Relaxed structures: CdHgTe2

Biaxial strain was applied to CdHgTe2 in the (100) plane. Positive strain is tensile. Indices refer to the conventional cell of the ordered crystal (P-4m2). On the cubic axes of the simpler crystal in which Cd and Hg aren't told apart, (100) is of the type {110}. The atoms and the rest of the lattice relaxed, so that the only stress is the imposed one.

CdHgTe2 (P-4m2), -1% biaxial strain in the (100) plane, relaxed in PBEsol (VASP):
{"group": "Pmm2", "cell": {"a": 4.561, "b": 4.653, "c": 6.425}, "sites": [["Cd", "1d", 0.5, 0.5, 0.4979], ["Hg", "1a", 0, 0, 0.9977], ["Te", "1b", 0, 0.5, 0.751], ["Te", "1c", 0.5, 0, 0.2534]]}

CdHgTe2 (P-4m2), +1% biaxial strain in the (100) plane, relaxed in PBEsol (VASP):
{"group": "Pmm2", "cell": {"a": 4.562, "b": 4.653, "c": 6.555}, "sites": [["Cd", "1d", 0.5, 0.5, 0.498], ["Hg", "1a", 0, 0, 0.9978], ["Te", "1b", 0, 0.5, 0.751], ["Te", "1c", 0.5, 0, 0.2531]]}

CdHgTe2 (P-4m2), +2% biaxial strain in the (100) plane, relaxed in PBEsol (VASP):
{"group": "Pmm2", "cell": {"a": 4.523, "b": 4.699, "c": 6.62}, "sites": [["Cd", "1d", 0.5, 0.5, 0.4964], ["Hg", "1a", 0, 0, 0.996], ["Te", "1b", 0, 0.5, 0.7528], ["Te", "1c", 0.5, 0, 0.2548]]}

CdHgTe2 (P-4m2), +2% biaxial strain in the (100) plane, other dimensions held, relaxed in PBEsol (VASP):
{"group": "Pmm2", "cell": {"a": 4.607, "b": 4.699, "c": 6.62}, "sites": [["Cd", "1d", 0.5, 0.5, 0.4982], ["Hg", "1a", 0, 0, 0.998], ["Te", "1b", 0, 0.5, 0.751], ["Te", "1c", 0.5, 0, 0.2529]]}
